Relaxed structures: Cu6AlBi

In Cu6AlBi, a fraction x of the Al atoms was replaced by Zn. Every composition used one cell of 16 atoms with 2 of these sites, and the atoms and the lattice relaxed.

Cu6AlBi (P-6m2), relaxed in PBEsol:
{"group": "P-6m2", "cell": {"a": 5.509, "c": 4.185}, "sites": [["Al", "1b", 0, 0, 0.5], ["Bi", "1c", "1/3", "2/3", 0], ["Cu", "3j", 0.3304, 0.1652, 0], ["Cu", "3k", 0.5187, 0.0374, 0.5]]}

Cu6ZnBi (P-6m2), relaxed in PBEsol:
{"group": "P-6m2", "cell": {"a": 5.487, "c": 4.179}, "sites": [["Bi", "1c", "1/3", "2/3", 0], ["Cu", "3j", 0.3312, 0.1656, 0], ["Cu", "3k", 0.5181, 0.0361, 0.5], ["Zn", "1b", 0, 0, 0.5]]}
